YHfCu2Si4 (P4mm)

This crystal was built from YTaCu2Si4 (P4mm; itself made from HfCuSi2 by substitution) by replacing Ta by Hf.

PBEsol: plane-wave DFT (VASP), gave the structure
PET-MAD-S 1.6: machine-learned potential, relaxed for itself

Computing times, on virtual CPUs of a shared server
Method | k-points | One run
PBEsol (VASP) | 11×11×4 | 5.6 min on 1 CPU
LAK (VASP) | 11×11×4 | 15 min on 2 CPUs
PET-MAD-S 1.6 | n/a | under 1 s on 1 CPU
One run is the wall time to compute the 8-atom cell from scratch, at fixed geometry with those k-points, plus any analysis of its bands, orbitals and charges, which differs between methods.

The density of states is a broadened average over interpolated bands, and can be 20% or more from the value at the Fermi level itself.

Method | Formation energy (eV/atom) | Volume per atom (Å³) | Bulk modulus (GPa) | Density of states at E_F (states/eV per atom)
PBEsol | −0.508 | 16.07 | n/a | 0.43
PET-MAD-S 1.6 | −0.464 | 16.41 | 112 | n/a

It has no band gap in PBEsol.

At 0 K, PET-MAD-S 1.6 finds no imaginary vibration in a supercell of 32 atoms.

The crystal is tetragonal, P4mm (No. 99), with a = 3.721 Å, c = 9.284 Å. Its sites are Si 2c (0, 1/2, 0.523), 1b (1/2, 1/2, 0.820), 1a (0, 0, 0.139); Cu 2c (0, 1/2, 0.987); Y 1b (1/2, 1/2, 0.274); Hf 1a (0, 0, 0.747).